Relaxed structures: Pd2Ni2GeSi

In Pd2Ni2GeSi, every Pd atom was replaced by Co, Ir or Pt. Each began in the structure of Pd2Ni2GeSi, and the atoms and the lattice relaxed within its symmetry.

Co2Ni2GeSi (P-6m2), spin-polarized, unstable to distortion according to a learned potential, relaxed in PBE (VASP):
{"group": "P-6m2", "cell": {"a": 3.94, "c": 5.038}, "sites": [["Co", "2g", 0, 0, 0.2449], ["Ge", "1d", "1/3", "2/3", 0.5], ["Ni", "1c", "1/3", "2/3", 0], ["Ni", "1f", "2/3", "1/3", 0.5], ["Si", "1e", "2/3", "1/3", 0]]}

Co2Ni2GeSi (P-6m2), held on the lattice of Pd2Ni2GeSi, spin-polarized, relaxed in PBE (VASP):
{"group": "P-6m2", "cell": {"a": 4.051, "c": 5.567}, "sites": [["Co", "2g", 0, 0, 0.2366], ["Ge", "1d", "1/3", "2/3", 0.5], ["Ni", "1c", "1/3", "2/3", 0], ["Ni", "1f", "2/3", "1/3", 0.5], ["Si", "1e", "2/3", "1/3", 0]]}
